Relaxed structures: Fe2Pd9Bi

The Fe and Bi atoms of Fe2Pd9Bi were arranged in different patterns on the sites that they share. All patterns used one cell of 24 atoms with 6 of these sites, and the atoms and the lattice relaxed.

Fe2Pd9Bi (P4/mmm), spin-polarized, relaxed in r2SCAN:
{"group": "P4/mmm", "cell": {"a": 3.953, "c": 11.79}, "sites": [["Bi", "1a", 0, 0, 0], ["Fe", "2g", 0, 0, 0.3424], ["Pd", "1c", 0.5, 0.5, 0], ["Pd", "2e", 0, 0.5, 0.5], ["Pd", "2h", 0.5, 0.5, 0.3406], ["Pd", "4i", 0, 0.5, 0.183]]}

Fe2Pd9Bi (I4/mmm), I4/mmm order with 67% unlike pairs, spin-polarized, not the ground state, relaxed in PBEsol:
{"group": "I4/mmm", "cell": {"a": 5.54, "c": 23.397}, "sites": [["Bi", "4e", 0, 0, 0.3367], ["Fe", "2a", 0, 0, 0], ["Fe", "2b", 0, 0, 0.5], ["Fe", "4e", 0, 0, 0.1644], ["Pd", "4c", 0, 0.5, 0], ["Pd", "8f", 0.25, 0.25, 0.25], ["Pd", "8g", 0, 0.5, 0.1654], ["Pd", "16m", 0.2437, 0.2437, 0.0794]]}

Fe2Pd9Bi (I4/mmm), I4/mmm order with 56% unlike pairs, spin-polarized, relaxed in r2SCAN:
{"group": "I4/mmm", "cell": {"a": 5.591, "c": 23.554}, "sites": [["Bi", "4e", 0, 0, 0.4147], ["Fe", "4e", 0, 0, 0.0854], ["Fe", "4e", 0, 0, 0.2499], ["Pd", "4d", 0, 0.5, 0.25], ["Pd", "8g", 0, 0.5, 0.0852], ["Pd", "8h", 0.239, 0.239, 0], ["Pd", "16m", 0.2442, 0.2442, 0.1708]]}

Fe2Pd9Bi (I4/mmm), I4/mmm order with 56% unlike pairs, spin-polarized, relaxed in PBEsol:
{"group": "I4/mmm", "cell": {"a": 5.55, "c": 23.3}, "sites": [["Bi", "4e", 0, 0, 0.415], ["Fe", "4e", 0, 0, 0.0854], ["Fe", "4e", 0, 0, 0.2502], ["Pd", "4d", 0, 0.5, 0.25], ["Pd", "8g", 0, 0.5, 0.0852], ["Pd", "8h", 0.2388, 0.2388, 0], ["Pd", "16m", 0.2439, 0.2439, 0.1707]]}
